Relaxed structures from a DFT study of Si on Sc's site in Sc2O3 (Ia-3)

They can include metastable forms and reference structures, such as a clean host or a free molecule. Learned potentials proposed many of the starting structures, and made any amorphous part.

A periodic cell (O48Sc31Si, charge +1), relaxed in r2SCAN:
80
Lattice="0 0 -9.8336 0 9.8336 0 9.8336 0 0" pbc="T T T"
Sc 7.409 2.055 -9.806
Sc 2.438 2.787 -9.801
O 8.62 8.641 -9.111
O 3.557 1.297 -8.907
O 6.332 3.617 -8.896
O 1.391 6.255 -8.907
O 9.108 1.212 -8.643
O 5.865 6.332 -8.562
O 3.907 8.443 -8.554
O 1.192 9.107 -8.625
O 0.928 3.557 -8.54
O 6.253 0.928 -8.444
O 3.621 3.971 -8.442
O 8.551 5.923 -8.444
Sc 0.027 7.408 -7.781
Sc 4.936 2.467 -7.724
Sc 2.786 0.037 -7.395
Sc 2.109 4.936 -7.369
Sc 7.034 4.931 -7.381
Sc 7.777 9.805 -7.411
Sc 0.034 2.442 -7.048
Sc 4.899 7.378 -7.037
O 1.295 0.93 -6.279
O 8.558 3.967 -6.334
O 3.623 5.865 -6.304
O 8.903 8.441 -6.258
O 6.214 8.893 -6.337
O 3.97 1.395 -6.212
O 5.864 3.532 -6.21
O 0.938 6.333 -6.217
O 8.442 1.281 -5.927
O 1.394 3.623 -5.864
O 6.301 6.208 -5.868
O 3.5 8.56 -5.87
Sc -0.001 0 -4.918
Sc 4.917 0.001 -4.92
Sc 2.465 2.111 -4.898
Sc 7.377 2.797 -4.935
Sc -0.001 4.917 -4.919
Sc 4.916 4.917 -4.92
Sc 2.454 7.035 -4.906
Sc 7.366 7.722 -4.94
O 6.332 1.273 -3.969
O 3.532 3.625 -3.971
O 8.437 6.21 -3.976
O 1.39 8.552 -3.911
O 0.927 1.394 -3.58
O 8.892 3.499 -3.621
O 3.967 6.301 -3.627
O 5.86 8.439 -3.626
O 8.536 8.903 -3.559
O 3.619 0.94 -3.503
O 6.208 3.968 -3.534
O 1.274 5.867 -3.505
Sc 4.933 2.454 -2.8
Sc 9.796 7.391 -2.792
Sc 2.796 4.9 -2.458
Sc 7.723 4.897 -2.469
Sc 2.054 0.031 -2.429
Sc 7.045 9.798 -2.444
Sc 9.803 2.426 -2.058
Sc 4.897 7.366 -2.114
O 1.279 3.91 -1.392
O 6.209 5.861 -1.397
O 3.576 8.904 -1.396
O 5.924 1.39 -1.282
O 3.966 3.501 -1.276
O 8.903 6.278 -1.298
O 8.64 0.723 -1.214
O 0.723 8.622 -1.195
O 8.439 3.577 -0.932
O 3.498 6.214 -0.944
O 6.276 8.536 -0.933
O 1.21 1.191 -0.729
Si -0.001 0.001 -0.001
Sc 4.917 4.917 -0.002
Sc 9.83 4.916 -0.002
Sc 7.392 7.044 -0.037
Sc 2.424 7.777 -0.032
Sc 4.915 9.832 -0.003

A periodic cell (O48Sc31Si, charge -1), relaxed in r2SCAN:
80
Lattice="0 0 -9.8336 0 9.8336 0 9.8336 0 0" pbc="T T T"
Sc 7.352 2.142 -9.827
Sc 7.366 7.015 -9.809
Sc 2.44 7.723 -9.77
O 1.367 6.13 -8.972
O 3.481 1.264 -8.935
O 6.252 3.629 -8.933
O 8.245 8.419 -8.716
O 0.948 3.492 -8.564
O 4.064 8.434 -8.575
O 6.128 0.906 -8.462
O 3.607 3.963 -8.461
O 8.53 5.753 -8.483
O 5.835 6.271 -8.547
O 8.564 1.735 -8.356
O 1.483 8.566 -8.175
Sc 4.897 2.437 -7.758
Sc 9.782 7.372 -7.736
Sc 7.742 0.041 -7.423
Sc 2.09 4.922 -7.406
Sc 7.019 4.877 -7.403
Sc 2.813 9.797 -7.375
Sc 9.815 2.467 -7.017
Sc 4.959 7.394 -7.034
O 1.306 0.947 -6.33
O 8.543 4.014 -6.277
O 3.634 5.864 -6.345
O 6.231 8.921 -6.298
O 3.997 1.396 -6.213
O 5.848 3.508 -6.228
O 0.927 6.286 -6.215
O 8.925 8.449 -6.172
O 1.412 3.65 -5.857
O 6.335 6.207 -5.868
O 8.477 1.291 -5.772
O 3.572 8.544 -5.833
Sc 2.474 2.12 -4.955
Sc 2.457 7.027 -4.957
Sc 0.023 0.001 -4.947
Sc 4.955 0.013 -4.93
Sc 7.387 2.816 -4.934
Sc 0.008 4.935 -4.924
Sc 4.922 4.923 -4.946
Sc 7.4 7.746 -4.935
O 6.338 1.295 -3.968
O 3.538 3.636 -3.997
O 8.458 6.233 -3.966
O 1.416 8.539 -3.967
O 0.965 1.409 -3.67
O 8.895 3.547 -3.65
O 3.982 6.313 -3.656
O 5.88 8.45 -3.628
O 3.659 0.959 -3.544
O 6.211 3.992 -3.548
O 1.295 5.881 -3.516
O 8.571 8.904 -3.516
Sc 4.944 2.466 -2.824
Sc 9.829 7.398 -2.792
Sc 2.159 0.004 -2.53
Sc 2.814 4.92 -2.475
Sc 7.72 4.94 -2.473
Sc 7.058 9.817 -2.453
Sc 0.006 2.489 -2.185
Sc 4.911 7.376 -2.122
O 1.286 3.96 -1.433
O 6.185 5.845 -1.415
O 3.599 8.877 -1.409
O 8.704 0.865 -1.333
O 5.893 1.375 -1.328
O 3.974 3.511 -1.306
O 8.908 6.324 -1.291
O 0.857 8.633 -1.235
O 1.398 1.298 -1.062
O 8.421 3.608 -1.01
O 3.505 6.209 -0.957
O 6.313 8.536 -0.973
Si 0.201 0.2 -0.291
Sc 2.453 2.803 -0.005
Sc 4.892 4.922 -0.015
Sc 9.813 4.875 -0.015
Sc 4.922 9.824 -0.025

A periodic cell (O48Sc31Si, atomic moments summing to 0.7 μB), relaxed in r2SCAN:
80
Lattice="0 0 -9.8336 0 9.8336 0 9.8336 0 0" pbc="T T T"
Sc 7.42 2.062 -9.807
Sc 2.437 2.781 -9.812
O 8.618 8.647 -9.108
O 3.555 1.293 -8.902
O 6.323 3.622 -8.897
O 1.398 6.253 -8.902
O 9.108 1.213 -8.649
O 5.859 6.32 -8.559
O 3.908 8.44 -8.551
O 1.185 9.108 -8.623
O 0.932 3.554 -8.544
O 6.251 0.932 -8.439
O 3.622 3.969 -8.442
O 8.547 5.922 -8.441
Sc 0.027 7.419 -7.775
Sc 4.934 2.464 -7.726
Sc 2.779 0.026 -7.396
Sc 2.106 4.934 -7.373
Sc 7.036 4.923 -7.385
Sc 7.77 9.806 -7.422
Sc 0.023 2.44 -7.055
Sc 4.908 7.381 -7.039
O 1.291 0.934 -6.28
O 8.555 3.974 -6.321
O 3.625 5.862 -6.308
O 8.899 8.435 -6.255
O 6.209 8.893 -6.327
O 3.968 1.394 -6.213
O 5.861 3.528 -6.209
O 0.937 6.324 -6.213
O 8.439 1.285 -5.926
O 1.394 3.623 -5.867
O 6.305 6.207 -5.865
O 3.513 8.557 -5.864
Sc -0.001 -0.001 -4.918
Sc 4.916 0.001 -4.92
Sc 2.462 2.109 -4.901
Sc 7.381 2.795 -4.926
Sc 4.916 4.917 -4.92
Sc 9.833 4.916 -4.919
Sc 2.45 7.037 -4.914
Sc 7.369 7.724 -4.937
O 6.32 1.276 -3.975
O 3.528 3.627 -3.974
O 8.437 6.21 -3.973
O 1.393 8.547 -3.913
O 0.932 1.399 -3.583
O 8.893 3.509 -3.626
O 3.97 6.305 -3.629
O 5.862 8.439 -3.626
O 8.54 8.9 -3.558
O 3.622 0.939 -3.512
O 6.206 3.971 -3.53
O 1.276 5.86 -3.517
Sc 4.924 2.45 -2.799
Sc 9.806 7.393 -2.784
Sc 2.793 4.909 -2.454
Sc 7.725 4.9 -2.466
Sc 2.059 0.028 -2.417
Sc 7.052 9.807 -2.441
Sc 9.804 2.414 -2.065
Sc 4.899 7.37 -2.111
O 1.283 3.911 -1.396
O 6.209 5.863 -1.397
O 3.579 8.901 -1.401
O 5.923 1.393 -1.287
O 3.973 3.514 -1.28
O 8.899 6.278 -1.295
O 8.645 0.726 -1.216
O 0.724 8.619 -1.19
O 8.434 3.579 -0.936
O 3.508 6.21 -0.943
O 6.277 8.54 -0.936
O 1.212 1.185 -0.729
Sc 4.915 -0.001 -0.003
Sc 4.916 4.917 -0.002
Sc 9.832 4.917 -0.002
Sc 7.395 7.052 -0.028
Sc 2.412 7.771 -0.032
Si 9.832 9.832 -0.003

A periodic cell (O48Sc31Si, charge +1), relaxed in r2SCAN:
80
Lattice="0 0 -9.8336 0 9.8336 0 9.8336 0 0" pbc="T T T"
Sc 0.035 0.027 -9.811
Sc 7.361 2.1 -9.826
Sc 2.421 2.777 -9.799
Sc 4.918 4.891 -9.824
Sc 9.831 4.926 -9.824
Sc 7.386 7.023 -9.818
Sc 2.513 7.718 -9.817
Sc 4.91 9.769 -9.806
O 6.292 3.599 -8.876
O 1.399 6.232 -8.871
O 8.518 8.549 -8.882
O 4.114 8.291 -8.701
O 3.287 1.066 -8.581
O 8.886 1.392 -8.53
O 0.928 3.533 -8.538
O 5.883 6.267 -8.536
O 6.171 0.926 -8.432
O 3.619 3.905 -8.422
O 8.56 5.868 -8.41
O 1.497 9.004 -8.285
Sc 4.894 2.421 -7.67
Sc 0.027 7.373 -7.7
Sc 2.114 4.912 -7.368
Sc 7.02 4.9 -7.372
Sc 7.725 9.824 -7.371
Si 2.611 0.1 -7.292
Sc 4.897 7.386 -7.098
Sc 9.822 2.474 -7.031
O 1.39 0.888 -6.405
O 8.536 3.958 -6.301
O 3.62 5.907 -6.319
O 6.166 8.884 -6.312
O 3.89 1.344 -6.204
O 5.827 3.491 -6.191
O 0.926 6.29 -6.193
O 8.883 8.434 -6.199
O 3.267 8.732 -6.228
O 8.482 1.276 -5.851
O 1.381 3.612 -5.856
O 6.304 6.192 -5.859
Sc 2.421 7.049 -4.952
Sc 4.904 0.027 -4.939
Sc 2.462 2.127 -4.889
Sc 7.373 2.798 -4.91
Sc 4.912 4.935 -4.917
Sc 9.82 4.909 -4.902
Sc 7.352 7.707 -4.917
Sc 9.82 9.802 -4.897
O 6.284 1.271 -4.01
O 3.522 3.633 -3.965
O 8.438 6.206 -3.959
O 1.409 8.544 -3.972
O 0.93 1.387 -3.657
O 3.954 6.343 -3.654
O 8.886 3.515 -3.619
O 5.829 8.448 -3.641
O 3.625 0.935 -3.529
O 6.198 3.971 -3.522
O 1.292 5.87 -3.538
O 8.548 8.897 -3.525
Sc 4.911 2.452 -2.795
Sc 9.832 7.374 -2.781
Sc 2.794 4.914 -2.452
Sc 2.112 9.828 -2.454
Sc 7.019 9.831 -2.451
Sc 7.716 4.91 -2.446
Sc 9.825 2.456 -2.107
Sc 4.914 7.368 -2.109
O 8.561 0.922 -1.372
O 1.291 3.967 -1.367
O 6.202 5.848 -1.379
O 3.631 8.901 -1.416
O 5.848 1.378 -1.283
O 3.952 3.476 -1.256
O 8.893 6.307 -1.276
O 0.945 8.448 -1.239
O 3.522 6.182 -0.954
O 1.413 1.29 -0.946
O 8.441 3.621 -0.927
O 6.324 8.546 -0.931

A periodic cell (O48Sc31Si, charge -1), relaxed in r2SCAN:
80
Lattice="0 0 -9.8336 0 9.8336 0 9.8336 0 0" pbc="T T T"
Sc 0.028 0.029 -9.83
Sc 4.891 0.002 -9.79
Sc 7.375 2.101 -9.823
Sc 0.011 4.924 -9.815
Sc 4.929 4.926 -9.83
Sc 7.395 7.039 -9.818
Sc 2.533 7.728 -9.826
O 3.672 1.415 -9.078
O 6.309 3.62 -8.908
O 1.406 6.246 -8.851
O 8.519 8.541 -8.864
O 4.113 8.284 -8.706
O 8.915 1.379 -8.528
O 0.936 3.523 -8.543
O 5.905 6.29 -8.534
O 6.239 0.922 -8.429
O 3.624 4.026 -8.439
O 8.568 5.847 -8.422
O 1.474 9.031 -8.397
Sc 4.875 2.417 -7.742
Sc 0.028 7.364 -7.622
Sc 2.09 4.888 -7.374
Sc 7.027 4.908 -7.38
Sc 7.72 9.814 -7.364
Sc 4.892 7.416 -7.096
Sc 0.015 2.441 -7.026
Si 1.921 9.156 -6.782
O 1.423 0.862 -6.353
O 8.555 3.924 -6.321
O 3.569 5.94 -6.328
O 6.153 8.899 -6.316
O 5.883 3.577 -6.221
O 0.83 6.128 -6.187
O 8.754 8.375 -6.175
O 4.095 1.601 -6.074
O 3.408 8.75 -6.076
O 8.495 1.249 -5.854
O 6.277 6.215 -5.867
O 1.384 3.555 -5.848
Sc 4.901 0.094 -4.992
Sc 2.307 7.046 -4.994
Sc 2.517 2.114 -4.91
Sc 7.351 2.793 -4.945
Sc 9.799 4.842 -4.878
Sc 4.89 4.946 -4.943
Sc 7.303 7.695 -4.889
Sc 9.831 9.717 -4.895
O 6.317 1.291 -3.998
O 3.514 3.656 -3.973
O 8.413 6.173 -3.947
O 1.413 8.522 -3.857
O 3.946 6.357 -3.665
O 0.926 1.362 -3.65
O 8.846 3.472 -3.614
O 5.815 8.481 -3.642
O 3.634 0.945 -3.503
O 6.189 3.991 -3.543
O 1.264 5.855 -3.547
O 8.543 8.853 -3.498
Sc 4.927 2.469 -2.8
Sc 9.823 7.357 -2.757
Sc 7.019 0.003 -2.455
Sc 2.811 4.946 -2.477
Sc 2.116 0.016 -2.43
Sc 7.705 4.895 -2.44
Sc 0.01 2.449 -2.113
Sc 4.913 7.398 -2.128
O 8.569 0.92 -1.376
O 1.288 4 -1.414
O 6.209 5.867 -1.391
O 3.636 8.901 -1.422
O 5.901 1.407 -1.308
O 3.996 3.567 -1.312
O 8.894 6.295 -1.267
O 0.935 8.441 -1.222
O 3.524 6.207 -0.963
O 6.356 8.545 -0.962
O 1.389 1.311 -0.945
O 8.457 3.62 -0.922
Sc 2.497 2.815 -0.007

A periodic cell (O48Sc31Si, atomic moments summing to 0.7 μB), relaxed in r2SCAN:
80
Lattice="0 0 -9.8336 0 9.8336 0 9.8336 0 0" pbc="T T T"
Sc 0.03 0.026 -9.819
Sc 7.353 2.093 -9.825
Sc 2.418 2.781 -9.808
Sc 4.917 4.888 -9.821
Sc 9.831 4.931 -9.818
Sc 7.384 7.02 -9.807
Sc 2.52 7.721 -9.819
Sc 4.912 9.76 -9.804
O 6.288 3.589 -8.871
O 1.403 6.236 -8.87
O 8.517 8.548 -8.876
O 4.136 8.257 -8.729
O 3.287 1.073 -8.622
O 8.877 1.389 -8.528
O 0.926 3.537 -8.534
O 5.892 6.252 -8.527
O 6.165 0.922 -8.424
O 3.616 3.903 -8.417
O 8.568 5.865 -8.402
O 1.489 9.029 -8.311
Sc 4.886 2.407 -7.662
Sc 0.051 7.386 -7.691
Sc 2.114 4.925 -7.352
Sc 7.023 4.893 -7.365
Sc 7.708 9.817 -7.359
Si 2.6 0.15 -7.311
Sc 4.889 7.385 -7.085
Sc 9.805 2.482 -7.029
O 1.353 0.904 -6.428
O 8.534 3.959 -6.286
O 3.63 5.893 -6.307
O 3.238 8.746 -6.316
O 6.167 8.861 -6.303
O 3.825 1.329 -6.238
O 5.829 3.47 -6.188
O 0.941 6.3 -6.187
O 8.889 8.438 -6.202
O 8.467 1.274 -5.856
O 1.375 3.615 -5.855
O 6.314 6.175 -5.853
Sc 2.455 2.126 -4.888
Sc 7.358 2.769 -4.891
Sc 0.004 4.925 -4.898
Sc 4.923 4.923 -4.906
Sc 2.504 7.105 -4.914
Sc 7.359 7.701 -4.912
Sc 4.796 9.734 -4.923
Sc 9.821 9.808 -4.905
O 6.278 1.252 -3.988
O 3.519 3.62 -3.972
O 8.448 6.202 -3.954
O 1.38 8.553 -3.976
O 0.921 1.393 -3.658
O 8.889 3.518 -3.616
O 4.006 6.262 -3.612
O 5.918 8.405 -3.6
O 3.607 0.96 -3.523
O 6.205 3.96 -3.514
O 1.309 5.877 -3.523
O 8.567 8.902 -3.524
Sc 4.915 2.43 -2.803
Sc 0.005 7.374 -2.784
Sc 2.803 4.906 -2.456
Sc 2.12 9.811 -2.475
Sc 7.018 9.824 -2.464
Sc 7.718 4.911 -2.443
Sc 9.822 2.455 -2.107
Sc 4.912 7.375 -2.122
O 8.561 0.925 -1.369
O 1.287 3.963 -1.362
O 6.205 5.841 -1.367
O 3.628 8.915 -1.401
O 5.845 1.375 -1.272
O 3.957 3.469 -1.254
O 8.894 6.306 -1.272
O 0.943 8.447 -1.242
O 1.41 1.29 -0.952
O 8.438 3.622 -0.92
O 3.519 6.177 -0.946
O 6.329 8.543 -0.913

A periodic cell (O48Sc31Si, charge +1), relaxed in r2SCAN:
80
Lattice="0 0 -9.8336 0 9.8336 0 9.8336 0 0" pbc="T T T"
Sc 7.344 2.12 -9.817
Sc 2.411 2.794 -9.796
Sc 4.918 4.9 -9.819
Sc 9.819 4.933 -9.825
Sc 7.373 7.031 -9.823
Sc 4.9 9.771 -9.793
O 6.293 3.623 -8.872
O 1.385 6.234 -8.874
O 8.49 8.556 -8.88
O 4.068 8.287 -8.705
O 3.272 1.046 -8.484
O 8.879 1.401 -8.53
O 0.921 3.543 -8.541
O 5.874 6.289 -8.533
O 6.158 0.941 -8.426
O 3.615 3.909 -8.416
O 8.551 5.876 -8.423
O 1.434 8.966 -8.312
Sc 9.828 7.366 -7.7
Sc 4.892 2.438 -7.634
Si 2.515 0.015 -7.359
Sc 7.72 0.011 -7.367
Sc 2.111 4.924 -7.37
Sc 7.017 4.926 -7.365
Sc 4.892 7.41 -7.096
Sc 9.823 2.491 -7.031
O 1.423 0.887 -6.413
O 8.55 3.979 -6.307
O 3.614 5.934 -6.319
O 6.16 8.91 -6.307
O 5.869 3.556 -6.197
O 0.924 6.304 -6.194
O 8.882 8.455 -6.2
O 3.275 8.805 -6.248
O 4.046 1.552 -6.037
O 8.489 1.297 -5.851
O 1.385 3.621 -5.858
O 6.296 6.229 -5.857
Sc 4.899 0.079 -4.94
Sc 2.49 2.156 -4.877
Sc 7.372 2.822 -4.908
Sc 9.819 4.92 -4.904
Sc 4.919 4.955 -4.915
Sc 2.415 7.056 -4.94
Sc 7.345 7.734 -4.914
Sc 9.824 9.826 -4.896
O 6.304 1.295 -3.986
O 8.433 6.221 -3.967
O 1.41 8.558 -3.977
O 3.522 3.665 -3.943
O 3.948 6.364 -3.653
O 0.928 1.398 -3.647
O 8.889 3.533 -3.618
O 5.832 8.466 -3.63
O 3.623 0.948 -3.49
O 6.197 3.992 -3.519
O 1.292 5.884 -3.538
O 8.547 8.915 -3.523
Sc 4.914 2.467 -2.785
Sc 9.818 7.385 -2.79
Sc 2.107 0.013 -2.452
Sc 7.005 0.012 -2.452
Sc 2.792 4.925 -2.448
Sc 7.713 4.926 -2.45
Sc 9.819 2.466 -2.11
Sc 4.91 7.384 -2.112
O 8.548 0.937 -1.373
O 1.289 3.968 -1.361
O 6.197 5.862 -1.379
O 3.62 8.908 -1.409
O 5.833 1.386 -1.267
O 8.889 6.319 -1.279
O 0.927 8.458 -1.25
O 3.949 3.487 -1.244
O 3.518 6.188 -0.956
O 1.407 1.291 -0.919
O 8.434 3.633 -0.931
O 6.307 8.559 -0.918
Sc 9.823 0.028 -0.005
Sc 2.495 7.701 -0.012

A periodic cell (O48Sc31Si, charge +1), relaxed in r2SCAN:
80
Lattice="0 0 -9.8336 0 9.8336 0 9.8336 0 0" pbc="T T T"
Sc 0.025 0.035 -9.814
Sc 7.371 2.122 -9.815
Sc 2.43 2.785 -9.79
Sc 4.92 4.901 -9.82
Sc 9.831 4.93 -9.823
Sc 7.388 7.036 -9.814
Sc 2.489 7.733 -9.809
Sc 4.916 9.822 -9.799
O 6.306 3.634 -8.872
O 1.399 6.232 -8.872
O 8.508 8.559 -8.877
O 3.276 1.135 -8.587
O 8.896 1.4 -8.53
O 0.933 3.543 -8.538
O 5.835 6.337 -8.539
O 3.938 8.531 -8.498
O 6.183 0.948 -8.423
O 3.629 3.931 -8.421
O 8.548 5.88 -8.416
O 1.449 8.978 -8.302
Sc 4.901 2.437 -7.66
Sc 0.025 7.375 -7.699
Sc 7.734 0.005 -7.362
Sc 2.12 4.917 -7.367
Sc 7.029 4.921 -7.363
Si 2.696 9.801 -7.387
Sc 4.899 7.401 -7.054
Sc 0.034 2.455 -7.031
O 1.487 0.843 -6.44
O 8.553 3.958 -6.312
O 3.627 5.908 -6.307
O 6.184 8.889 -6.301
O 4.007 1.363 -6.177
O 5.851 3.523 -6.19
O 0.935 6.291 -6.191
O 8.896 8.436 -6.199
O 3.283 8.712 -6.118
O 1.405 3.599 -5.857
O 6.305 6.211 -5.854
O 8.521 1.279 -5.848
Sc 4.918 0.028 -4.928
Sc 2.507 2.098 -4.923
Sc 7.389 2.798 -4.913
Sc 0.004 4.904 -4.904
Sc 4.921 4.937 -4.906
Sc 2.432 7.049 -4.935
Sc 7.372 7.72 -4.907
Sc 0.041 9.799 -4.919
O 6.312 1.276 -3.986
O 3.534 3.633 -3.963
O 8.452 6.208 -3.962
O 1.417 8.538 -3.943
O 0.959 1.39 -3.67
O 8.896 3.519 -3.624
O 3.962 6.344 -3.635
O 5.854 8.445 -3.619
O 3.642 0.932 -3.511
O 6.21 3.978 -3.52
O 1.297 5.861 -3.527
O 8.568 8.906 -3.526
Sc 4.925 2.462 -2.793
Sc 0.007 7.375 -2.78
Sc 2.124 0.004 -2.448
Sc 7.03 0.001 -2.447
Sc 2.804 4.916 -2.445
Sc 7.723 4.917 -2.447
Sc 0.008 2.461 -2.118
Sc 4.921 7.377 -2.099
O 8.563 0.934 -1.369
O 1.294 3.973 -1.365
O 6.208 5.862 -1.374
O 3.638 8.904 -1.367
O 5.848 1.391 -1.265
O 3.964 3.493 -1.254
O 8.894 6.318 -1.274
O 0.956 8.447 -1.227
O 1.414 1.294 -0.947
O 8.45 3.627 -0.934
O 3.53 6.209 -0.927
O 6.299 8.562 -0.893

A periodic cell (O48Sc31Si, atomic moments summing to 0.6 μB), relaxed in r2SCAN:
80
Lattice="0 0 -9.8336 0 9.8336 0 9.8336 0 0" pbc="T T T"
Sc 4.901 4.899 -9.816
Sc 7.351 7.017 -9.819
Sc 4.878 9.774 -9.797
O 6.293 3.623 -8.885
O 1.374 6.242 -8.901
O 8.473 8.549 -8.918
O 3.234 1.161 -8.701
O 8.856 1.406 -8.583
O 0.906 3.544 -8.576
O 3.922 8.408 -8.557
O 5.837 6.3 -8.541
O 1.339 9.036 -8.469
O 6.142 0.939 -8.442
O 3.598 3.911 -8.449
O 8.54 5.868 -8.432
Sc 4.881 2.436 -7.663
Sc 9.83 7.364 -7.734
Si 2.489 0.096 -7.595
Sc 7.72 0 -7.399
Sc 2.095 4.91 -7.383
Sc 7 4.927 -7.368
Sc 9.804 2.488 -7.072
Sc 4.866 7.409 -6.993
O 1.387 0.929 -6.54
O 8.536 3.979 -6.323
O 3.616 5.79 -6.32
O 6.234 8.902 -6.33
O 5.871 3.521 -6.209
O 0.927 6.3 -6.218
O 8.908 8.441 -6.239
O 4.043 1.46 -6.121
O 8.485 1.282 -5.887
O 1.376 3.602 -5.886
O 6.298 6.205 -5.848
O 3.721 8.357 -5.571
Sc 2.505 2.106 -4.958
Sc 0.015 9.795 -4.951
Sc 7.378 2.789 -4.921
Sc 4.919 4.904 -4.917
Sc 9.827 4.912 -4.93
Sc 2.482 6.979 -4.897
Sc 7.368 7.729 -4.931
Sc 4.908 9.821 -4.941
O 6.34 1.284 -3.95
O 3.515 3.614 -3.976
O 8.438 6.208 -3.989
O 1.38 8.523 -3.997
O 0.937 1.379 -3.713
O 8.887 3.525 -3.647
O 3.99 6.247 -3.593
O 5.905 8.415 -3.598
O 8.562 8.916 -3.554
O 3.623 0.933 -3.513
O 6.201 3.959 -3.525
O 1.274 5.825 -3.507
Sc 4.908 2.433 -2.812
Sc 9.826 7.369 -2.823
Sc 2.806 4.888 -2.456
Sc 7.707 4.92 -2.472
Sc 2.105 9.82 -2.502
Sc 7.003 9.819 -2.463
Sc 9.82 2.457 -2.155
Sc 4.916 7.356 -2.116
O 8.521 0.958 -1.427
O 1.267 3.964 -1.393
O 6.194 5.841 -1.383
O 3.616 8.886 -1.406
O 5.803 1.364 -1.268
O 3.951 3.481 -1.272
O 8.869 6.317 -1.295
O 0.921 8.441 -1.293
O 1.381 1.288 -0.997
O 8.423 3.628 -0.961
O 3.512 6.183 -0.934
O 6.281 8.541 -0.893
Sc 9.789 0.027 -0.073
Sc 7.325 2.118 -0.017
Sc 2.402 2.802 -0.013
Sc 9.808 4.928 -0.022
Sc 2.47 7.713 -0.034

A periodic cell (O48Sc31Si, atomic moments summing to 0.7 μB), relaxed in r2SCAN:
80
Lattice="0 0 -9.8336 0 9.8336 0 9.8336 0 0" pbc="T T T"
Sc 0.041 0.032 -9.813
Sc 2.514 7.732 -9.811
O 3.676 1.424 -9.158
O 6.3 3.613 -8.928
O 1.388 6.23 -8.888
O 8.502 8.549 -8.896
O 4.093 8.337 -8.689
O 0.935 3.523 -8.56
O 5.888 6.287 -8.566
O 8.909 1.386 -8.539
O 3.623 4.02 -8.458
O 6.232 0.924 -8.45
O 8.551 5.854 -8.442
O 1.428 8.935 -8.243
Sc 4.866 2.41 -7.79
Sc 0.001 7.358 -7.705
Sc 2.101 4.913 -7.395
Sc 7.011 4.891 -7.41
Sc 7.722 9.82 -7.382
Sc 4.888 7.384 -7.121
Si 2.546 9.8 -7.147
Sc 9.832 2.458 -7.046
O 1.336 0.806 -6.313
O 3.843 1.326 -6.293
O 8.536 3.948 -6.339
O 3.604 5.913 -6.331
O 6.146 8.88 -6.337
O 5.818 3.497 -6.231
O 0.909 6.276 -6.199
O 8.863 8.423 -6.193
O 3.245 8.662 -6.084
O 8.47 1.275 -5.866
O 1.377 3.588 -5.881
O 6.303 6.188 -5.892
Sc 4.88 0.023 -4.969
Sc 7.352 2.801 -4.954
Sc 4.905 4.926 -4.96
Sc 2.458 2.114 -4.91
Sc 9.805 4.896 -4.918
Sc 2.405 7.026 -4.935
Sc 7.334 7.699 -4.928
Sc 9.788 9.802 -4.873
O 6.281 1.278 -4.046
O 3.515 3.64 -4.016
O 8.427 6.198 -3.976
O 1.382 8.541 -3.952
O 0.923 1.391 -3.655
O 3.954 6.34 -3.676
O 5.815 8.453 -3.674
O 3.619 0.94 -3.556
O 8.866 3.505 -3.645
O 6.194 3.982 -3.556
O 1.266 5.858 -3.544
O 8.528 8.868 -3.519
Sc 4.92 2.465 -2.831
Sc 9.827 7.371 -2.781
Sc 7.014 0.005 -2.477
Sc 2.805 4.938 -2.482
Sc 7.711 4.907 -2.464
Sc 2.107 0.003 -2.449
Sc 9.826 2.459 -2.118
Sc 4.911 7.385 -2.13
O 8.566 0.914 -1.388
O 1.276 4.003 -1.433
O 6.206 5.866 -1.414
O 3.631 8.891 -1.445
O 5.903 1.411 -1.345
O 3.988 3.569 -1.349
O 8.892 6.303 -1.29
O 0.945 8.449 -1.231
O 1.388 1.306 -0.968
O 3.52 6.207 -0.971
O 6.345 8.542 -0.994
O 8.445 3.623 -0.948
Sc 4.912 0 -0.011
Sc 7.374 2.095 -0.016
Sc 2.484 2.835 -0.045
Sc 0.004 4.92 -0.008
Sc 4.923 4.919 -0.025
Sc 7.387 7.04 -0.014
